Crystal record: TaTiW2Si4C8 (Cm)

TaTiW2Si4C8 was modelled from HfWSi2C4 (P3m1; itself made from SiC by substitution) by replacing 50% of the Hf by Ta in an ordered pattern, then replacing Hf by Ti.

r2SCAN: meta-GGA DFT (VASP), gave the structure
PBEsol: plane-wave DFT (VASP), relaxed for itself
PET-OMAD-S: machine-learned potential, relaxed for itself

Computing times, on virtual CPUs of a shared Intel Xeon server
Method | k-points | One run
r2SCAN (VASP) | 9×6×9 | not given
r2SCAN (GPAW) | 9×6×9 | 39 min on 8 CPUs
PBEsol (VASP) | 9×6×9 | not given
MGGAC (VASP) | 9×6×9 | not given
PET-OMAD-S | n/a | under 1 s on 1 CPU
One run is the wall time to compute the 16-atom cell from scratch, at fixed geometry with those k-points, plus any analysis of its bands, orbitals and charges, which differs between methods.

The formation energy's elemental references include diamond-cubic C. The density of states is a broadened average over interpolated bands, and can be 20% or more from the value at the Fermi level itself. The k-mesh alone can make changes of about 3% in the density of states, so its trend here is hardly resolved.

data_TaTiW2Si4C8
_symmetry_space_group_name_H-M 'Cm'
_symmetry_Int_Tables_number 8
_cell_length_a 22.505
_cell_length_b 3.153
_cell_length_c 5.462
_cell_angle_alpha 90
_cell_angle_beta 104.02
_cell_angle_gamma 90
loop_
_atom_site_label
_atom_site_fract_x
_atom_site_fract_y
_atom_site_fract_z
C1 0.3767 0 0.3726
C2 0.8758 0 0.8802
C3 0.626 0 0.2932
C4 0.1261 0 0.793
C5 0.2399 0 0.5734
C6 0.7404 0 0.074
C7 0.0121 0 0.3438
C8 0.5127 0 0.8471
Si1 0.7147 0 0.3792
Si2 0.215 0 0.8842
Si3 0.0998 0 0.4339
Si4 0.5999 0 0.9335
Ta1 0.3382 0 0.6688
Ti1 0.8388 0 0.1744
W1 0.468 0 0.468
W2 0.9677 0 0.966

Property | r2SCAN | PBEsol | PET-OMAD-S
Formation energy (eV/atom) | −0.016 | 0.080 | 0.068
Volume per atom (Å³) | 11.75 | 11.64 | 11.68
Bulk modulus (GPa) | n/a | n/a | 212
Density of states within 0.4 eV of E_F (states/eV per atom) | 0.31 | 0.34 | n/a

It has no band gap in r2SCAN.

At 0 K, PET-OMAD-S finds no imaginary vibration in a supercell of 64 atoms.